Computed properties of Zn4TeSe2S (P-42m)

Zn4TeSe2S was modelled from CdSe (F-43m) by replacing 25% of the Se by S in an ordered pattern, then replacing 33.3% of the Se by Te in an ordered pattern, then replacing Cd by Zn.

The geometry is from PBEsol (VASP, 450 eV cutoff) under symmetry constraints. Single-point runs followed with the hybrid HSE06 (PySCF). Values from the machine-learned potential PET-OMat-S+D3(BJ) follow a separate relaxation.

Computing times, on virtual CPUs of a shared server
Method | k-points | One run
PBEsol (VASP) | 4×4×4 | not given
HSE06 (PySCF) | 2×2×2 | 31 min on 1 CPU
PET-OMat-S+D3(BJ) | n/a | under 1 s on 1 CPU
One run is the wall time to compute the 8-atom cell from scratch, at fixed geometry with those k-points, plus any analysis of its bands, orbitals and charges, which differs between methods.

Spin-orbit coupling is left out of the properties listed below, though the crystal holds Te. The formation energy's elemental references include the S8 molecule.

The crystal is tetragonal (P-42m). Its primitive cell in fractional coordinates:
a, b, c = 5.677, 5.683, 5.677 Å; α, β, γ = 90°, 90°, 90°
S 0.75 0.75 0.75
Te 0.25 0.75 0.25
Se 0.75 0.25 0.25
Se 0.25 0.25 0.75
Zn 0.9843 0.0017 0.9843
Zn 0.5157 0.0017 0.5157
Zn 0.9843 0.4983 0.5157
Zn 0.5157 0.4983 0.9843

Zn has 1 S at 2.36, 2 Se at 2.46 and 1 Te at 2.57 Å.

Band gap (eV): PBEsol gives 1.00, HSE06 gives 1.85
Formation energy (eV/atom): PBEsol gives −0.604, PET-OMat-S+D3(BJ) gives −0.613
Volume per atom (Å³): PBEsol gives 22.89, PET-OMat-S+D3(BJ) gives 23.16
Bulk modulus (GPa): PBEsol gives 64, PET-OMat-S+D3(BJ) gives 61
Harmonic-mean electron mass (m_e): PBEsol gives 0.105
Harmonic-mean hole mass (m_e): PBEsol gives 0.23

In PBEsol the gap is direct; the valence edge is mainly Se p and Te p; the conduction edge is mainly Zn s and Se s.

At 0 K, PBEsol finds no imaginary vibration at the zone centre.